Relaxed structures: Pb2ZrTiO6

In Pb2ZrTiO6, every Ti atom was replaced by Ru, Sn or Hf. Each began in the structure of Pb2ZrTiO6, and the atoms and the lattice relaxed within its symmetry.

Pb2ZrHfO6 (I4mm), held on the lattice of Pb2ZrTiO6, relaxed in PBEsol (VASP):
{"group": "I4mm", "cell": {"a": 5.669, "c": 8.297}, "sites": [["Hf", "2a", 0, 0, 0.2817], ["O", "2a", 0, 0, 0.0198], ["O", "2a", 0, 0, 0.5174], ["O", "8c", 0.2489, 0.2489, 0.2439], ["Pb", "4b", 0, 0.5, 0.0564], ["Zr", "2a", 0, 0, 0.7828]]}
